Relaxed structures: Si6Ge3CSn2

One point defect at a time was put into Si6Ge3CSn2: C-on-Si antisite (site 5 of 6); Ge vacancy (next to 1 C); C-on-Ge antisite (next to 1 C). The perfect cell has 36 atoms. Its lattice was held, and the atoms relaxed.

A neutral C-on-Si antisite (site 5 of 6) in Si6Ge3CSn2 (P1), 36-atom cell, relaxed in PBEsol (doubtful: the result may have an error that comes from the set-up or the analysis):
36
Lattice="6.441 5.7756 0.0132 -4.1068 5.7731 -4.97 -4.6657 0.0019 9.9192" pbc="T T T"
Si 1.646 9.576 -3.785
Ge -0.609 9.37 -3.086
C -0.526 6.106 -3.046
Si -0.925 4.307 -2.229
C -0.88 7.383 -2.172
Sn -3.244 7.648 -1.797
Sn -3.376 3.842 -1.687
Ge -4.257 5.778 -0.275
Si -0.17 7.645 -0.327
Ge 2.15 3.731 -0.126
Si -0.195 3.841 -0.068
Si 6.395 5.746 0.029
Ge 2.426 7.694 -0.038
Si -0.677 5.804 1.043
Si -0.954 9.594 1.013
Si -0.961 1.923 1.108
C -2.803 9.646 1.646
C -2.818 1.909 1.704
Ge -2.927 5.777 1.722
Si 3.166 6.02 2.702
Si -3.278 8.015 2.69
Si -3.268 3.544 2.774
Sn 0.684 5.832 3.21
Sn 0.59 9.58 3.248
Sn -5.755 7.674 3.263
Ge -0.182 7.65 4.776
Ge 0.153 3.857 4.88
Si 3.938 5.801 4.875
Si -2.514 7.71 4.887
Si -2.381 3.883 4.986
Ge -6.306 5.822 5.055
Si -3.001 1.922 6.083
Si -3.333 5.878 6.185
Ge -5.255 2.008 6.731
Si 0.886 5.48 7.712
Sn -1.678 5.684 8.271

A neutral Ge vacancy (next to 1 C) in Si6Ge3CSn2 (P1), 36-atom cell, relaxed in PBEsol (doubtful: the result may have an error that comes from the set-up or the analysis):
35
Lattice="6.441 5.7756 0.0132 -4.1068 5.7731 -4.97 -4.6657 0.0019 9.9192" pbc="T T T"
Si 1.762 9.61 -3.815
C -0.537 5.797 -3.262
Ge -0.523 9.62 -3.282
Si -0.994 4.16 -2.291
Si -0.961 7.443 -2.209
Sn -3.452 4.081 -1.609
Ge 2.135 3.794 -0.243
Ge -4.286 6.107 -0.245
Si -0.221 3.835 -0.121
Ge 2.446 7.785 -0.07
Si -0.022 7.698 -0.005
Si -0.001 0.032 0.051
Si -1 1.945 1.114
Si -0.635 5.742 1.11
Si -0.942 9.638 1.122
C -2.876 1.91 1.669
Ge -2.905 5.844 1.714
C -2.548 9.652 2.038
Si -3.287 3.563 2.652
Si 3.098 6.028 2.699
Si -3.182 8.056 2.787
Sn 0.586 2.33 3.195
Sn -5.691 7.7 3.245
Sn 0.64 5.27 3.291
Sn 0.606 9.423 3.295
Ge -0.12 7.329 4.708
Si -2.583 3.867 4.849
Ge -6.303 5.738 4.894
Si 3.918 5.809 4.882
Si -2.461 7.646 4.963
Si -2.985 1.946 6.061
Si -3.344 5.769 6.088
Ge -5.265 1.912 6.704
Si 0.915 5.458 7.802
Sn -1.704 5.751 8.19

A neutral C-on-Ge antisite (next to 1 C) in Si6Ge3CSn2 (P1), 36-atom cell, relaxed in PBEsol (doubtful: the result may have an error that comes from the set-up or the analysis):
36
Lattice="6.441 5.7756 0.0132 -4.1068 5.7731 -4.97 -4.6657 0.0019 9.9192" pbc="T T T"
Si 1.664 9.622 -3.861
Ge -0.592 9.629 -3.226
Si -0.933 4.185 -2.239
Si -0.925 7.412 -2.16
Sn -3.416 3.929 -1.724
Ge 2.151 3.822 -0.245
Ge -4.292 5.775 -0.198
Si -0.196 3.847 -0.044
Ge 2.479 7.794 0.019
Si -0.001 7.668 0.051
Si -1.094 9.617 1.031
Si -0.945 1.929 1.189
Si -0.617 5.722 1.235
C -2.826 1.922 1.737
Ge -2.907 5.759 1.76
Si -3.361 8.032 2.591
Si 3.111 6.047 2.761
Si -3.153 3.543 2.854
Sn 0.604 9.518 3.197
Sn -5.783 7.651 3.29
Sn 0.557 2.104 3.472
Sn 0.631 5.537 3.512
Ge -0.21 7.61 4.722
Si -2.55 7.749 4.797
Ge -6.306 5.705 4.928
Si 3.915 5.769 4.915
Si -1.917 3.843 4.988
C 0.147 3.866 5.017
Si -2.91 1.965 6.045
Si -3.23 5.797 6.032
C 1.034 3.852 6.309
Ge -5.208 2.018 6.625
C -5.127 5.784 6.645
Si 0.82 5.524 7.609
Sn -1.731 5.824 8.209
Si 1.758 5.77 9.89
